Relaxed structures: Ca2MgNi4Sb3

In Ca2MgNi4Sb3, one Mg atom in 4 was replaced by Mn or In. All runs used one cell of 40 atoms, in which the atoms and the lattice relaxed.

Ca2MgNi4Sb3 (P-4m2), relaxed in PBEsol:
{"group": "P-4m2", "cell": {"a": 4.276, "c": 10.25}, "sites": [["Ca", "2g", 0, 0.5, 0.7391], ["Mg", "1a", 0, 0, 0], ["Ni", "1c", 0.5, 0.5, 0.5], ["Ni", "1d", 0, 0, 0.5], ["Ni", "2g", 0, 0.5, 0.1324], ["Sb", "1b", 0.5, 0.5, 0], ["Sb", "2g", 0, 0.5, 0.3703]]}

Mn substituting for Mg in Ca2MgNi4Sb3 (P-4m2), 1 in 4, spin-polarized, relaxed in PBEsol:
{"group": "I-4m2", "cell": {"a": 8.521, "c": 20.476}, "sites": [["Ca", "8i", 0, 0.2487, 0.3692], ["Ca", "8i", 0, 0.2488, 0.8715], ["Mg", "2b", 0, 0, 0.5], ["Mg", "4f", 0, 0.5, 0.0045], ["Mn", "2a", 0, 0, 0], ["Ni", "2c", 0, 0.5, 0.25], ["Ni", "2d", 0, 0.5, 0.75], ["Ni", "4e", 0, 0, 0.2502], ["Ni", "8h", 0.2497, 0.2503, 0.75], ["Ni", "8i", 0, 0.2345, 0.0654], ["Ni", "8i", 0, 0.253, 0.5651], ["Sb", "8g", 0.2481, 0.2481, 0], ["Sb", "8i", 0, 0.2503, 0.1847], ["Sb", "8i", 0, 0.2504, 0.6844]]}

In substituting for Mg in Ca2MgNi4Sb3 (P-4m2), 1 in 4, relaxed in PBEsol:
{"group": "I-4m2", "cell": {"a": 8.561, "c": 20.55}, "sites": [["Ca", "8i", 0, 0.2481, 0.8701], ["Ca", "8i", 0, 0.2505, 0.369], ["In", "2a", 0, 0, 0], ["Mg", "2b", 0, 0, 0.5], ["Mg", "4f", 0, 0.5, 0.0005], ["Ni", "2c", 0, 0.5, 0.25], ["Ni", "2d", 0, 0.5, 0.75], ["Ni", "4e", 0, 0, 0.2494], ["Ni", "8h", 0.2496, 0.2504, 0.25], ["Ni", "8i", 0, 0.2492, 0.0657], ["Ni", "8i", 0, 0.2504, 0.5675], ["Sb", "8g", 0.2455, 0.2455, 0.5], ["Sb", "8i", 0, 0.2501, 0.6859], ["Sb", "8i", 0, 0.251, 0.1849]]}
